Relaxed structures: InGa2Al5N8

Biaxial strain was applied to InGa2Al5N8 in the (001) plane. Positive strain is tensile. The atoms and the rest of the lattice relaxed, so that the only stress is the imposed one.

InGa2Al5N8 (P-42m), -0.5% biaxial strain in the (001) plane, relaxed in PBE (VASP):
{"group": "P-42m", "cell": {"a": 4.498, "c": 9.062}, "sites": [["Al", "1b", 0.5, 0.5, 0.5], ["Al", "4m", 0, 0.5, 0.2586], ["Ga", "1a", 0, 0, 0], ["Ga", "1c", 0, 0, 0.5], ["In", "1d", 0.5, 0.5, 0], ["N", "4n", 0.2337, 0.2337, 0.1426], ["N", "4n", 0.2584, 0.2584, 0.6237]]}

InGa2Al5N8 (P-42m), -1% biaxial strain in the (001) plane, relaxed in PBE (VASP):
{"group": "P-42m", "cell": {"a": 4.475, "c": 9.11}, "sites": [["Al", "1b", 0.5, 0.5, 0.5], ["Al", "4m", 0, 0.5, 0.2585], ["Ga", "1a", 0, 0, 0], ["Ga", "1c", 0, 0, 0.5], ["In", "1d", 0.5, 0.5, 0], ["N", "4n", 0.2336, 0.2336, 0.1424], ["N", "4n", 0.2584, 0.2584, 0.6237]]}

InGa2Al5N8 (P-42m), -1.5% biaxial strain in the (001) plane, relaxed in PBE (VASP):
{"group": "P-42m", "cell": {"a": 4.453, "c": 9.158}, "sites": [["Al", "1b", 0.5, 0.5, 0.5], ["Al", "4m", 0, 0.5, 0.2584], ["Ga", "1a", 0, 0, 0], ["Ga", "1c", 0, 0, 0.5], ["In", "1d", 0.5, 0.5, 0], ["N", "4n", 0.2336, 0.2336, 0.1423], ["N", "4n", 0.2584, 0.2584, 0.6237]]}

InGa2Al5N8 (P-42m), -1.5% biaxial strain in the (001) plane, other dimensions held, relaxed in PBE (VASP):
{"group": "P-42m", "cell": {"a": 4.453, "c": 9.013}, "sites": [["Al", "1b", 0.5, 0.5, 0.5], ["Al", "4m", 0, 0.5, 0.2586], ["Ga", "1a", 0, 0, 0], ["Ga", "1c", 0, 0, 0.5], ["In", "1d", 0.5, 0.5, 0], ["N", "4n", 0.2334, 0.2334, 0.1426], ["N", "4n", 0.2583, 0.2583, 0.6237]]}
